Relaxed structures: PdNiGeSi

The outermost plane of Ge on both faces of a (100) film of PdNiGeSi was replaced by Zr, Ta or Pt. The film has 20 atoms in its cell. They relaxed, at the in-plane lattice that an earlier step gave it.

A (100) film of PdNiGeSi, about 8 Å thick (on the ordered crystal's own axes), relaxed in PBE:
20
Lattice="5.7078 0 0 0 6.0279 0 0 0 19.692" pbc="T T F"
Ge 2.415 2.703 6.432
Pd 4.423 4.13 6.582
Si 5.326 0.33 6.678
Ni 1.392 4.878 6.786
Ge 3.185 5.605 8.127
Pd 1.335 1.166 8.188
Ni 4.34 1.818 8.171
Si 0.399 3.441 8.158
Si 5.296 0.474 9.846
Ge 2.525 2.638 9.846
Pd 4.427 4.156 9.846
Ni 1.365 4.868 9.846
Pd 1.335 1.166 11.504
Ni 4.34 1.818 11.521
Si 0.399 3.441 11.534
Ge 3.185 5.605 11.565
Ni 1.392 4.878 12.906
Si 5.326 0.33 13.014
Pd 4.423 4.13 13.11
Ge 2.415 2.703 13.26

A (100) film of PdNiGeSi, about 8 Å thick (on the ordered crystal's own axes), with Zr for the outermost Ge, relaxed in PBE:
20
Lattice="5.7078 0 0 0 6.0279 0 0 0 19.8273" pbc="T T F"
Zr 2.318 2.397 6.407
Si 5.454 0.499 6.503
Pd 4.467 4.159 6.609
Ni 1.45 4.877 6.776
Ni 4.3 1.877 8.109
Ge 3.214 5.668 8.085
Si 0.436 3.478 8.223
Pd 1.236 1.113 8.468
Si 5.098 0.488 9.914
Ge 2.579 2.653 9.914
Pd 4.44 4.183 9.914
Ni 1.383 4.819 9.914
Pd 1.236 1.113 11.359
Si 0.436 3.478 11.605
Ni 4.3 1.877 11.719
Ge 3.214 5.668 11.742
Ni 1.45 4.877 13.051
Pd 4.467 4.159 13.218
Si 5.454 0.499 13.324
Zr 2.318 2.397 13.42

A (100) film of PdNiGeSi, about 8 Å thick (on the ordered crystal's own axes), with Ta for the outermost Ge, relaxed in PBE:
20
Lattice="5.7078 0 0 0 6.0279 0 0 0 19.8273" pbc="T T F"
Si 5.598 0.535 6.451
Ta 2.237 2.427 6.57
Pd 4.443 4.144 6.564
Ni 1.502 4.814 6.776
Ni 4.284 1.889 8.004
Ge 3.258 5.711 8.027
Si 0.413 3.477 8.225
Pd 1.195 1.049 8.512
Si 5.004 0.555 9.914
Ge 2.58 2.643 9.914
Pd 4.423 4.223 9.914
Ni 1.381 4.768 9.914
Pd 1.195 1.049 11.315
Si 0.413 3.477 11.603
Ni 4.284 1.889 11.823
Ge 3.258 5.711 11.8
Ni 1.502 4.814 13.051
Ta 2.237 2.427 13.257
Pd 4.443 4.144 13.263
Si 5.598 0.535 13.377

A (100) film of PdNiGeSi, about 8 Å thick (on the ordered crystal's own axes), with Pt for the outermost Ge, relaxed in PBE:
20
Lattice="5.7078 0 0 0 6.0279 0 0 0 19.8273" pbc="T T F"
Si 5.385 0.417 6.648
Pd 4.548 4.199 6.596
Pt 2.28 2.637 6.679
Ni 1.416 5.007 6.739
Ni 4.334 1.886 8.059
Si 0.547 3.411 8.118
Ge 3.181 5.622 8.14
Pd 1.157 0.982 8.505
Si 4.995 0.567 9.914
Ge 2.641 2.524 9.914
Pd 4.474 4.211 9.914
Ni 1.439 4.657 9.914
Pd 1.157 0.982 11.322
Si 0.547 3.411 11.709
Ge 3.181 5.622 11.688
Ni 4.334 1.886 11.769
Pt 2.28 2.637 13.148
Ni 1.416 5.007 13.088
Si 5.385 0.417 13.179
Pd 4.548 4.199 13.231
